Relaxed structures: Cd6S3TeSe2

Films of Cd6S3TeSe2 with (10-10) faces were cut to different thicknesses. Each has the bulk's composition, and bare surfaces. Indices refer to the conventional cell of the ordered crystal (P31m). On the hexagonal axes of the simpler crystal in which Te and Se aren't told apart, (10-10) is of the type {11-20}. The in-plane lattice was held at the bulk's, and all atoms relaxed.

The (10-10) surface of Cd6S3TeSe2 (P31m), 6.5 Å film, relaxed in PBE:
12
Lattice="7.5064 0 0 0 7.0871 0 0 0 17.535" pbc="T T F"
Se 3.541 0.931 6.38
S 6.345 4.471 6.564
Cd 5.789 6.855 6.901
Cd 4.18 3.352 7.05
Cd 2.672 0.046 8.768
Te 7.493 1.018 8.768
Cd 0.05 3.924 8.768
S 2.618 4.508 8.768
Cd 4.18 3.352 10.485
Cd 5.789 6.855 10.634
S 6.345 4.471 10.971
Se 3.541 0.931 11.155

The (10-10) surface of Cd6S3TeSe2 (P31m), 13.0 Å film, relaxed in PBE:
24
Lattice="7.5064 0 0 0 7.0871 0 0 0 24.0358" pbc="T T F"
Se 3.577 0.899 6.274
S 6.281 4.404 6.65
Cd 5.763 6.798 6.953
Cd 4.138 3.259 7.196
Cd 2.639 7.036 8.574
Te 0.005 0.96 8.746
Cd 0.034 3.834 8.783
S 2.57 4.46 8.83
Se 3.753 0.949 10.834
Cd 3.788 3.655 10.992
S 6.261 4.483 10.976
Cd 6.23 7.064 11.083
Cd 0.035 3.655 13.043
Cd 2.477 7.064 12.953
S 2.508 4.483 13.06
Se -0.001 0.949 13.202
S 6.323 4.46 15.206
Te 3.758 0.96 15.29
Cd 3.787 3.834 15.253
Cd 6.392 7.036 15.461
Cd 0.385 3.259 16.839
Cd 2.01 6.798 17.083
S 2.527 4.404 17.386
Se 7.33 0.899 17.762

The (10-10) surface of Cd6S3TeSe2 (P31m), 19.5 Å film, relaxed in PBE:
36
Lattice="7.5064 0 0 0 7.0871 0 0 0 30.5365" pbc="T T F"
Se 3.548 0.875 6.269
S 6.258 4.367 6.682
Cd 5.732 6.763 6.922
Cd 4.113 3.222 7.223
Cd 2.624 7.004 8.573
Te 7.5 0.939 8.684
Cd 0.013 3.812 8.823
S 2.554 4.432 8.864
Se 3.746 0.93 10.822
Cd 3.784 3.633 11.025
S 6.258 4.458 11.023
Cd 6.221 7.036 11.006
Cd 2.489 7.042 12.954
Se 0.027 0.951 13.083
Cd 0.034 3.647 13.124
S 2.509 4.469 13.106
Te 3.774 0.95 15.268
Cd 3.799 3.799 15.268
S 6.321 4.464 15.268
Cd 6.406 7.033 15.268
Cd 0.034 3.647 17.413
S 2.509 4.469 17.43
Se 0.027 0.951 17.453
Cd 2.489 7.042 17.582
Cd 3.784 3.633 19.511
S 6.258 4.458 19.514
Cd 6.221 7.036 19.53
Se 3.746 0.93 19.715
Cd 0.013 3.812 21.714
S 2.554 4.432 21.673
Te 7.5 0.939 21.853
Cd 2.624 7.004 21.963
Cd 4.113 3.222 23.313
Cd 5.732 6.763 23.614
S 6.258 4.367 23.855
Se 3.548 0.875 24.268
